Monoclinic MgPb2SnS4 from first principles

MgPb2SnS4 was derived from MgPb2SnTe4 (P2/m) by replacing Te by S.

Method
We optimised the atoms and lattice with plane-wave r2SCAN in our DFT code, keeping the symmetry. For comparison we relaxed it with the hybrid HSE06 (our DFT code) and PBEsol (our DFT code).

Computing times, on virtual CPUs of a shared AMD EPYC server
Method | k-points | One run
r2SCAN (our DFT code) | 4×6×4 | 53 s on 1 CPU
PBEsol (our DFT code) | 4×6×4 | 38 s on 1 CPU
TM (VASP) | 4×6×4 | not given
r2SCAN+rVV10 (our DFT code) | 4×6×4 | 29 s on 1 CPU
HSE06 (our DFT code) | 2×4×2 | 53 s on 1 CPU
ωB97X (VASP) | 2×4×2 | not given
One run is the wall time to compute the 8-atom cell from scratch, at fixed geometry with those k-points, plus any analysis of its bands, orbitals and charges, which differs between methods. Semilocal runs correct the energies, forces and stresses of HSE06 (our DFT code) and ωB97X (VASP) for a coarse k-mesh, and a single run's time leaves them out.

Spin-orbit coupling is left out of the properties listed below, though the crystal holds Pb. The formation energy's elemental references include the S8 molecule. The HSE06 k-mesh is coarse, which can put its gap about 0.1 eV off.

Structure
data_MgPb2SnS4
_symmetry_space_group_name_H-M 'P2/m'
_symmetry_Int_Tables_number 10
_cell_length_a 7.038
_cell_length_b 4.045
_cell_length_c 7.095
_cell_angle_alpha 90
_cell_angle_beta 109
_cell_angle_gamma 90
loop_
_atom_site_label
_atom_site_fract_x
_atom_site_fract_y
_atom_site_fract_z
Mg1 0 0.5 0.5
Sn1 0.5 0 0.5
S1 0.2282 0 0.7222
S2 0.2424 0.5 0.2697
Pb1 0 0 0
Pb2 0.5 0.5 0

Mg has 6 S at 2.72 to 2.74 Å; Sn has 6 S at 2.85 Å; Pb has 6 S at 2.92 to 3.03 Å.

Properties
Property | r2SCAN | HSE06 | PBEsol
Band gap (eV) | 0.00 | 0.19 | 0.00
Formation energy (eV/atom) | −0.812 | −0.710 | −0.723
Volume per atom (Å³) | 23.88 | 23.93 | 23.15
Bulk modulus (GPa) | n/a | n/a | 63
Shear modulus (GPa) | n/a | n/a | 32
Debye temperature from elasticity (K) | n/a | n/a | 265

It has no band gap in r2SCAN. ωB97X typically makes a semiconductor's gap 4.2 eV too wide. The hybrid ωB97X in the program VASP disagrees on the band gap, giving 4.22 eV.

Stability
At 0 K, r2SCAN finds no imaginary vibration at the zone centre.